Relaxed structures: Ba2TiSnO6

In Ba2TiSnO6, a fraction x of the Ti atoms was replaced by Zr. Every composition used one cell of 20 atoms with 2 of these sites, and the atoms and the lattice relaxed.

Ba4ZrTiSn2O12 (I4/mmm), relaxed in PBEsol (VASP):
{"group": "I4/mmm", "cell": {"a": 5.818, "c": 16.395}, "sites": [["Ba", "8g", 0, 0.5, 0.1239], ["O", "4e", 0, 0, 0.1208], ["O", "4e", 0, 0, 0.3742], ["O", "8f", 0.25, 0.25, 0.25], ["O", "8h", 0.2426, 0.2426, 0], ["Sn", "4e", 0, 0, 0.2482], ["Ti", "2a", 0, 0, 0], ["Zr", "2b", 0, 0, 0.5]]}
